CaZnGe2 (R-3m)

CaZnGe2 was modelled from CaZnGa2 (R-3m) by replacing Ga by Ge.

How was it computed?
Our DFT code relaxed the cell in r2SCAN, with our DFT code's soft PAW datasets, plane waves to 500 eV, Gaussian smearing of 0.1 eV. A copy was also relaxed with the hybrid HSE06 (our DFT code).

Computing times, on virtual CPUs of a shared AMD EPYC server
Method | k-points | One run
r2SCAN (our DFT code) | 11×11×11 | 47 s on 1 CPU
r2SCAN (VASP) | 11×11×11 | not given
r2SCAN+D3(BJ)+SOC (our DFT code) | 11×11×11 | 74 s on 1 CPU
HSE06 (our DFT code) | 9×9×9 | 33 s on 6 CPUs
One run is the wall time to compute the 4-atom cell from scratch, at fixed geometry with those k-points, plus any analysis of its bands, orbitals and charges, which differs between methods.

A machine-learned potential finds that this structure, once disturbed, distorts and gains at least 142 meV per atom. The plasma energy is the unscreened one, from the bands' slopes on the Fermi surface, which was sampled on a fine grid of its own, and not on the k-mesh. It is not the plasmon's energy, which is shifted by transitions between bands. Among metals that have been measured, Drude fits to optical data mostly come within 10% of such values for simple and noble metals. They are up to about 40% lower for transition metals and their compounds, and lower still for strongly correlated ones. The mean over directions is a root mean square, and can be far from the value in any one direction: here the values in the basal plane and along c differ by a factor of up to 1.9. The product ρλ of resistivity and mean free path follows from the Fermi surface alone, which was sampled on a fine grid of its own, and not on the k-mesh. It assumes one mean free path λ for all electrons, and gives neither ρ nor λ by itself. The smaller it is, the less resistivity a thin film's or wire's surfaces add. As a guide to real films it is rough: among metals that have been measured, fits to resistivity against thickness match it for some, and are larger for most, at times tenfold. The mean over directions is a harmonic one, and can be far from the value in any one direction: here the values in the basal plane and along c differ by a factor of up to 3.1. HSE06 tends to make a metal's bands too wide and its moments too large, so a GGA is often nearer to measurement.

Where are the atoms?
Trigonal, R-3m (No. 166, hexagonal axes), with a = 4.313 Å, c = 15.710 Å
Ca 3a (0, 0, 0)
Zn 3b (0, 0, 1/2)
Ge 6c (0, 0, 0.2142)

What does the calculation predict?
Property | r2SCAN | HSE06
Formation energy (eV/atom) | −0.207 | −0.152
Volume per atom (Å³) | 21.09 | 21.88
Drude plasma energy (mean over directions), in eV | 5.53 | n/a
Resistivity times mean free path, ρλ (mean over directions), in 10⁻¹⁶ Ω m² | 12.7 | n/a

It has no band gap in r2SCAN. It has none in HSE06 either. Local-orbital LDA in the program SIESTA disagrees on the volume per atom, giving 19.55 Å³. r2SCAN-L in the program VASP has no result, as it failed a test of convergence.

What is known of its stability?
At 0 K, PBEsol in our DFT code finds it unstable against strain.